Relaxed structures: Pd7CuAs2

Films of Pd7CuAs2 with (100) faces were cut to different thicknesses. Each has the bulk's composition, and bare surfaces. Indices refer to the conventional cell of the ordered crystal (I4/mmm). The in-plane lattice was held at the bulk's, and all atoms relaxed.

Pd7CuAs2 (I4/mmm), relaxed in PBEsol:
{"group": "I4/mmm", "cell": {"a": 3.951, "c": 19.651}, "sites": [["As", "4e", 0, 0, 0.1689], ["Cu", "2b", 0, 0, 0.5], ["Pd", "2a", 0, 0, 0], ["Pd", "4d", 0, 0.5, 0.25], ["Pd", "8g", 0, 0.5, 0.0952]]}

The (100) surface of Pd7CuAs2 (I4/mmm), 4.0 Å film, relaxed in r2SCAN:
20
Lattice="19.822 0 0 0 3.9785 0 0 0 14.9753" pbc="T T F"
Pd 9.911 1.989 6.097
Pd 7.911 0 6.306
Pd 11.911 0 6.306
As 6.533 1.989 6.517
As 13.289 1.989 6.517
Pd 5.122 0 6.6
Pd 14.7 0 6.6
Pd 1.653 0 6.745
Pd 18.169 0 6.745
Cu 0 1.989 7.101
Cu 9.911 0 7.874
Pd 8.258 1.989 8.23
Pd 11.564 1.989 8.23
Pd 4.789 1.989 8.375
Pd 15.033 1.989 8.375
As 3.378 0 8.458
As 16.444 0 8.458
Pd 2 1.989 8.669
Pd 17.822 1.989 8.669
Pd 0 0 8.879

The (100) surface of Pd7CuAs2 (I4/mmm), 4.0 Å film, relaxed in PBEsol:
20
Lattice="19.6506 0 0 0 3.9505 0 0 0 14.9753" pbc="T T F"
Pd 9.825 1.975 6.152
Pd 7.853 0 6.344
Pd 11.797 0 6.344
As 6.478 1.975 6.517
As 13.173 1.975 6.517
Pd 5.068 0 6.599
Pd 14.583 0 6.599
Pd 1.657 0 6.725
Pd 17.993 0 6.725
Cu 0 1.975 7.042
Cu 9.825 0 7.934
Pd 8.168 1.975 8.25
Pd 11.483 1.975 8.25
Pd 4.757 1.975 8.377
Pd 14.893 1.975 8.377
As 3.348 0 8.458
As 16.303 0 8.458
Pd 1.972 1.975 8.632
Pd 17.679 1.975 8.632
Pd 0 0 8.823

The (100) surface of Pd7CuAs2 (I4/mmm), 5.9 Å film, relaxed in r2SCAN:
30
Lattice="19.822 0 0 0 3.9785 0 0 0 16.9505" pbc="T T F"
Pd 8.019 0 6.533
Pd 11.803 0 6.533
As 6.622 1.989 6.457
Pd 9.911 1.989 6.525
As 13.2 1.989 6.457
Pd 1.88 0 6.551
Pd 5.169 0 6.618
Pd 14.653 0 6.618
Pd 17.942 0 6.551
Cu 0 1.989 6.777
Pd 0 0 8.475
As 3.414 0 8.475
Cu 9.911 0 8.475
As 16.408 0 8.475
Pd 2.001 1.989 8.475
Pd 4.964 1.989 8.475
Pd 8.031 1.989 8.475
Pd 11.791 1.989 8.475
Pd 14.858 1.989 8.475
Pd 17.821 1.989 8.475
Cu 0 1.989 10.173
Pd 5.169 0 10.332
Pd 14.653 0 10.332
Pd 1.88 0 10.4
Pd 8.019 0 10.417
Pd 11.803 0 10.417
Pd 17.942 0 10.4
Pd 9.911 1.989 10.425
As 6.622 1.989 10.494
As 13.2 1.989 10.494

The (100) surface of Pd7CuAs2 (I4/mmm), 5.9 Å film, relaxed in PBEsol:
30
Lattice="19.6506 0 0 0 3.9505 0 0 0 16.9505" pbc="T T F"
As 6.551 1.975 6.448
As 13.099 1.975 6.448
Pd 1.868 0 6.561
Pd 5.108 0 6.623
Pd 7.946 0 6.556
Pd 11.704 0 6.556
Pd 14.543 0 6.623
Pd 17.783 0 6.561
Pd 9.825 1.975 6.573
Cu 0 1.975 6.775
Pd 0 0 8.475
As 3.386 0 8.475
Cu 9.825 0 8.475
As 16.264 0 8.475
Pd 1.977 1.975 8.475
Pd 4.926 1.975 8.475
Pd 7.93 1.975 8.475
Pd 11.721 1.975 8.475
Pd 14.724 1.975 8.475
Pd 17.674 1.975 8.475
Cu 0 1.975 10.176
Pd 5.108 0 10.328
Pd 14.543 0 10.328
Pd 1.868 0 10.389
Pd 7.946 0 10.394
Pd 11.704 0 10.394
Pd 17.783 0 10.389
Pd 9.825 1.975 10.377
As 6.551 1.975 10.502
As 13.099 1.975 10.502

The (100) surface of Pd7CuAs2 (I4/mmm), 7.9 Å film, relaxed in r2SCAN:
40
Lattice="19.822 0 0 0 3.9785 0 0 0 18.9258" pbc="T T F"
As 6.657 1.989 6.347
As 13.165 1.989 6.347
Pd 8.027 0 6.55
Pd 11.794 0 6.55
Pd 1.633 0 6.574
Pd 5.234 0 6.592
Pd 14.588 0 6.592
Pd 18.189 0 6.574
Pd 9.911 1.989 6.799
Cu 0 1.989 6.903
As 3.401 0 8.238
As 16.42 0 8.238
Cu 9.911 0 8.492
Pd 2.003 1.989 8.522
Pd 4.936 1.989 8.475
Pd 7.794 1.989 8.504
Pd 12.028 1.989 8.504
Pd 14.886 1.989 8.475
Pd 17.819 1.989 8.522
Pd 0 0 8.733
Pd 9.911 1.989 10.193
Pd 2.117 0 10.421
Pd 7.908 0 10.404
Pd 11.914 0 10.404
Pd 17.705 0 10.421
Cu 0 1.989 10.434
Pd 4.975 0 10.451
Pd 14.847 0 10.451
As 6.51 1.989 10.688
As 13.312 1.989 10.688
Cu 9.911 0 12.023
Pd 0 0 12.127
Pd 4.677 1.989 12.333
Pd 15.145 1.989 12.333
Pd 1.883 1.989 12.376
Pd 8.278 1.989 12.352
Pd 11.544 1.989 12.352
Pd 17.938 1.989 12.376
As 3.254 0 12.579
As 16.568 0 12.579

The (100) surface of Pd7CuAs2 (I4/mmm), 7.9 Å film, relaxed in PBEsol:
40
Lattice="19.6506 0 0 0 3.9505 0 0 0 18.9258" pbc="T T F"
As 6.604 1.975 6.334
As 13.047 1.975 6.334
Pd 1.619 0 6.612
Pd 5.196 0 6.614
Pd 7.969 0 6.555
Pd 11.681 0 6.555
Pd 14.455 0 6.614
Pd 18.031 0 6.612
Pd 9.825 1.975 6.804
Cu 0 1.975 6.92
As 3.383 0 8.261
As 16.268 0 8.261
Cu 9.825 0 8.49
Pd 4.905 1.975 8.483
Pd 7.723 1.975 8.493
Pd 11.927 1.975 8.493
Pd 14.746 1.975 8.483
Pd 1.984 1.975 8.551
Pd 17.667 1.975 8.551
Pd 0 0 8.749
Pd 9.825 1.975 10.177
Pd 2.102 0 10.432
Pd 4.921 0 10.443
Pd 7.841 0 10.375
Pd 11.809 0 10.375
Pd 14.73 0 10.443
Pd 17.548 0 10.432
Cu 0 1.975 10.436
As 6.443 1.975 10.665
As 13.208 1.975 10.665
Cu 9.825 0 12.005
Pd 0 0 12.122
Pd 4.63 1.975 12.312
Pd 8.206 1.975 12.314
Pd 11.445 1.975 12.314
Pd 15.021 1.975 12.312
Pd 1.856 1.975 12.371
Pd 17.795 1.975 12.371
As 3.222 0 12.592
As 16.429 0 12.592
